Relaxed structures: NiFe

Shear strain was applied to NiFe between [1-100] and [0001]. The strain is the decrease of the right angle between them, in hundredths of a radian. Only the atoms relaxed in the strained cells.

NiFe (P-6m2), spin-polarized, relaxed in optB88-vdW (VASP):
{"group": "P-6m2", "cell": {"a": 2.505, "c": 4.114}, "sites": [["Fe", "1b", 0, 0, 0.5], ["Ni", "1c", "1/3", "2/3", 0]]}

NiFe (P-6m2), +1.5% shear strain between [1-100] and [0001], spin-polarized, relaxed in PBEsol (GPAW):
{"group": "Cm", "cell": {"a": 4.294, "b": 2.479, "c": 4.07, "beta": 90.86}, "sites": [["Fe", "2a", 0.0001, 0, 0.5], ["Ni", "2a", 0.1666, 0.5, 0]]}

NiFe (P-6m2), +1.5% shear strain between [1-100] and [0001], spin-polarized, relaxed in optB88-vdW (VASP):
{"group": "Cm", "cell": {"a": 4.339, "b": 2.505, "c": 4.114, "beta": 90.86}, "sites": [["Fe", "2a", 0.0001, 0, 0.5], ["Ni", "2a", 0.1666, 0.5, 0]]}

NiFe (P-6m2), +3% shear strain between [1-100] and [0001], spin-polarized, relaxed in PBEsol (GPAW):
{"group": "Cm", "cell": {"a": 4.294, "b": 2.479, "c": 4.07, "beta": 91.72}, "sites": [["Fe", "2a", 0.0005, 0, 0.5], ["Ni", "2a", 0.1662, 0.5, 0]]}

NiFe (P-6m2), +3% shear strain between [1-100] and [0001], spin-polarized, relaxed in optB88-vdW (VASP):
{"group": "Cm", "cell": {"a": 4.339, "b": 2.505, "c": 4.115, "beta": 91.72}, "sites": [["Fe", "2a", 0.0005, 0, 0.5], ["Ni", "2a", 0.1662, 0.5, 0]]}

NiFe (P-6m2), +4.5% shear strain between [1-100] and [0001], spin-polarized, relaxed in PBEsol (GPAW):
{"group": "Cm", "cell": {"a": 4.295, "b": 2.479, "c": 4.07, "beta": 92.58}, "sites": [["Fe", "2a", 0.0011, 0, 0.4999], ["Ni", "2a", 0.1655, 0.5, 0.0001]]}

NiFe (P-6m2), +4.5% shear strain between [1-100] and [0001], spin-polarized, relaxed in optB88-vdW (VASP):
{"group": "Cm", "cell": {"a": 4.339, "b": 2.505, "c": 4.115, "beta": 92.58}, "sites": [["Fe", "2a", 0.0011, 0, 0.4999], ["Ni", "2a", 0.1655, 0.5, 0.0001]]}
